Ba2SiGeTe6 (P-1)

Ba2SiGeTe6 was derived from BaSiTe3 (P-1) by replacing 50% of the Si by Ge in an ordered pattern, then rearranging the Ge and Si atoms into a pattern of space group P-1.

How was it computed?
We optimised the atoms and lattice with plane-wave r2SCAN in VASP, keeping the symmetry. We then ran the hybrid HSE06 (VASP) on the result. For comparison we relaxed it with PBEsol (GPAW).

Computing times, on virtual CPUs of a shared Intel Xeon server
Method | k-points | One run
r2SCAN (VASP) | 3×3×3 | not given
r2SCAN (GPAW) | 3×3×3 | 23 min on 8 CPUs
PBEsol (GPAW) | 3×3×3 | 4.2 min on 8 CPUs
HSE06 (VASP) | 2×2×2 | not given
One run is the wall time to compute the 20-atom cell from scratch, at fixed geometry with those k-points, plus any analysis of its bands, orbitals and charges, which differs between methods.

Spin-orbit coupling is left out of the properties listed below, though the crystal holds Te.

Where are the atoms?
data_Ba2SiGeTe6
_symmetry_space_group_name_H-M 'P-1'
_symmetry_Int_Tables_number 2
_cell_length_a 9.692
_cell_length_b 9.82
_cell_length_c 10.145
_cell_angle_alpha 109.22
_cell_angle_beta 100.34
_cell_angle_gamma 115.5
loop_
_atom_site_label
_atom_site_fract_x
_atom_site_fract_y
_atom_site_fract_z
Ge1 0.3453 0.0824 0.7624
Si1 0.3471 0.5873 0.2578
Te1 0.3861 0.1442 0.5351
Te2 0.3814 0.6321 0.0292
Te3 0.0817 0.5578 0.2702
Te4 0.0621 0.0155 0.771
Te5 0.6095 0.1543 0.2337
Te6 0.3676 0.3434 0.2566
Ba1 0.1754 0.8652 0.028
Ba2 0.1951 0.3975 0.5352

What does the calculation predict?
Method | Band gap (eV) | Formation energy (eV/atom) | Volume per atom (Å³) | Harmonic-mean electron mass (m_e)
r2SCAN | 1.06 | −0.862 | 38.12 | 0.639
HSE06 | 1.45 | n/a | n/a | n/a
PBEsol | 0.56 | −0.685 | 35.58 | 0.375

In r2SCAN the gap is indirect; the valence edge is mainly Te p; the conduction edge is mainly Te p and Ge s.

What is known of its stability?
At 0 K, the machine-learned potential SevenNet-l3i5 finds no imaginary vibration at the zone centre.